Cubic NbW3 from first principles

This crystal was derived from NbZn3 (Pm-3m) by replacing Zn by W.

How was it computed?
VASP relaxed the cell in PBEsol, with PBE PAW potentials (Nb_sv, W_sv), a 450 eV cutoff, Gaussian smearing of 0.1 eV. A copy was also relaxed with the machine-learned potential PET-OMat-S.

Computing times, on virtual CPUs of a shared server
Method | k-points | One run
PBEsol (VASP) | 10×10×10 | not given
r2SCAN (GPAW) | 10×10×10 | 3.1 min on 2 CPUs
PET-OMat-S | n/a | under 1 s on 1 CPU
One run is the wall time to compute the 4-atom cell from scratch, at fixed geometry with those k-points, plus any analysis of its bands, orbitals and charges, which differs between methods.

A machine-learned potential finds that this structure, once disturbed, distorts and gains at least 515 meV per atom. The plasma energy is the unscreened one, from the bands' slopes on the Fermi surface, which was sampled on a fine grid of its own, and not on the k-mesh. It is not the plasmon's energy, which is shifted by transitions between bands. Among metals that have been measured, Drude fits to optical data mostly come within 10% of such values for simple and noble metals. They are up to about 40% lower for transition metals and their compounds, and lower still for strongly correlated ones. Spin-orbit coupling can matter with W: in tests on metals with 5d elements, it lowered the plasma energy by 5% typically and 17% at most. The product ρλ of resistivity and mean free path follows from the Fermi surface alone, which was sampled on a fine grid of its own, and not on the k-mesh. It assumes one mean free path λ for all electrons, and gives neither ρ nor λ by itself. The smaller it is, the less resistivity a thin film's or wire's surfaces add. As a guide to real films it is rough: among metals that have been measured, fits to resistivity against thickness match it for some, and are larger for most, at times tenfold. Spin-orbit coupling can matter with W: in tests on W and Pt, it raised ρλ by 10 to 25%.

What does the calculation predict?
Method | Formation energy (eV/atom) | Volume per atom (Å³) | Drude plasma energy (mean over directions), in eV | Resistivity times mean free path, ρλ (mean over directions), in 10⁻¹⁶ Ω m²
PBEsol | 0.501 | 16.49 | 7.74 | 4.62
PET-OMat-S | 0.475 | 17.09 | n/a | n/a

It has no band gap in PBEsol, and the states at the Fermi level are mainly W d and Nb d.

What is known of its stability?
At 0 K, PBEsol finds it unstable against strain. In PBEsol it is unstable against its elements.

Where are the atoms?
The crystal is cubic (Pm-3m). Its primitive cell in POSCAR format:
NbW3
1.0
4.0404 0 0
0 4.0404 0
0 0 4.0404
W Nb
3 1
Direct
0.5 0 0.5
0 0.5 0.5
0.5 0.5 0
0 0 0